Relaxed structures: Sr2RuO4

Biaxial strain was applied to Sr2RuO4 in the (001) plane. Positive strain is tensile. The atoms and the rest of the lattice relaxed, so that the only stress is the imposed one.

Sr2RuO4 (I4/mmm), unstable to distortion according to a learned potential, relaxed in r2SCAN+rVV10 (VASP):
{"group": "I4/mmm", "cell": {"a": 3.85, "c": 12.777}, "sites": [["O", "4c", 0, 0.5, 0], ["O", "4e", 0, 0, 0.1625], ["Ru", "2a", 0, 0, 0], ["Sr", "4e", 0, 0, 0.3528]]}

Sr2RuO4 (I4/mmm), -0.75% biaxial strain in the (001) plane, relaxed in PBEsol (VASP):
{"group": "I4/mmm", "cell": {"a": 3.804, "c": 12.771}, "sites": [["O", "4c", 0, 0.5, 0], ["O", "4e", 0, 0, 0.1623], ["Ru", "2a", 0, 0, 0], ["Sr", "4e", 0, 0, 0.3522]]}

Sr2RuO4 (I4/mmm), -1.5% biaxial strain in the (001) plane, relaxed in PBEsol (VASP):
{"group": "I4/mmm", "cell": {"a": 3.776, "c": 12.825}, "sites": [["O", "4c", 0, 0.5, 0], ["O", "4e", 0, 0, 0.1621], ["Ru", "2a", 0, 0, 0], ["Sr", "4e", 0, 0, 0.3519]]}

Sr2RuO4 (I4/mmm), -2.25% biaxial strain in the (001) plane, relaxed in PBEsol (VASP):
{"group": "I4/mmm", "cell": {"a": 3.747, "c": 12.878}, "sites": [["O", "4c", 0, 0.5, 0], ["O", "4e", 0, 0, 0.1619], ["Ru", "2a", 0, 0, 0], ["Sr", "4e", 0, 0, 0.3516]]}

Sr2RuO4 (I4/mmm), -2.25% biaxial strain in the (001) plane, relaxed in r2SCAN+rVV10 (VASP):
{"group": "I4/mmm", "cell": {"a": 3.763, "c": 12.942}, "sites": [["O", "4c", 0, 0.5, 0], ["O", "4e", 0, 0, 0.1621], ["Ru", "2a", 0, 0, 0], ["Sr", "4e", 0, 0, 0.3518]]}

Sr2RuO4 (I4/mmm), -2.25% biaxial strain in the (001) plane, other dimensions held, relaxed in PBEsol (VASP):
{"group": "I4/mmm", "cell": {"a": 3.747, "c": 12.717}, "sites": [["O", "4c", 0, 0.5, 0], ["O", "4e", 0, 0, 0.1627], ["Ru", "2a", 0, 0, 0], ["Sr", "4e", 0, 0, 0.3517]]}
